Tetragonal Mg4Zr5 from first principles

The starting structure is a calculated one from the Alexandria database (agm003267156).

Method
We optimised the atoms and lattice with plane-wave r2SCAN in our DFT code, keeping the symmetry. We then ran the hybrid HSE06 (our DFT code) on the result. For comparison we relaxed it with PBEsol (our DFT code) and the machine-learned potential PET-OMat-S.

Computing times, on virtual CPUs of a shared AMD EPYC server
Method | k-points | One run
r2SCAN (our DFT code) | 8×8×8 | 70 s on 1 CPU
r2SCAN (VASP) | 8×8×8 | not given
PBEsol (our DFT code) | 8×8×8 | 48 s on 1 CPU
r2SCAN (our DFT code, second run) | 8×8×8 | 45 s on 1 CPU
HSE06 (our DFT code) | 8×8×8 | 36 s on 16 CPUs
HSE12s (our DFT code) | 8×8×8 | 53 s on 16 CPUs
PET-OMat-S | n/a | under 1 s on 1 CPU
One run is the wall time to compute the 9-atom cell from scratch, at fixed geometry with those k-points, plus any analysis of its bands, orbitals and charges, which differs between methods.

HSE06 tends to make a metal's bands too wide and its moments too large, so a GGA is often nearer to measurement. The density of states is a broadened average over interpolated bands, and can be 20% or more from the value at the Fermi level itself.

Structure
The crystal is tetragonal (I4/mmm). Its primitive cell in extended XYZ format, in Å:
9
Lattice="-4.7524 4.7524 2.2358 4.7524 -4.7524 2.2358 4.7524 4.7524 -2.2358" pbc="T T T"
Mg 3.198 0 0
Mg 6.307 0 0
Mg 0 3.198 0
Mg 0 6.307 0
Zr 0 0 0
Zr 3.199 3.199 0
Zr 1.553 1.553 2.236
Zr 1.553 -1.553 2.236
Zr -1.553 1.553 2.236

Properties
Property | r2SCAN | HSE06 | PBEsol | PET-OMat-S
Formation energy (eV/atom) | 0.047 | n/a | 0.043 | 0.053
Volume per atom (Å³) | 22.44 | n/a | 21.68 | 22.50
Bulk modulus (GPa) | n/a | n/a | 69 | 60
Density of states at E_F (states/eV per atom) | 1.01 | 0.85 | 1.03 | n/a
Shear modulus (GPa) | n/a | n/a | 32 | 25
Debye temperature from elasticity (K) | n/a | n/a | 312 | 277
Highest phonon at Γ (cm⁻¹) | n/a | n/a | 266 | 259

It has no band gap in r2SCAN, and the states at the Fermi level are mainly Zr d. It has none in HSE06 or HSE12s either. The force field EAM disagrees on the bulk modulus, giving 103 GPa.

Stability
At 0 K, PBEsol finds no imaginary vibration at the zone centre. In r2SCAN it is unstable against its elements.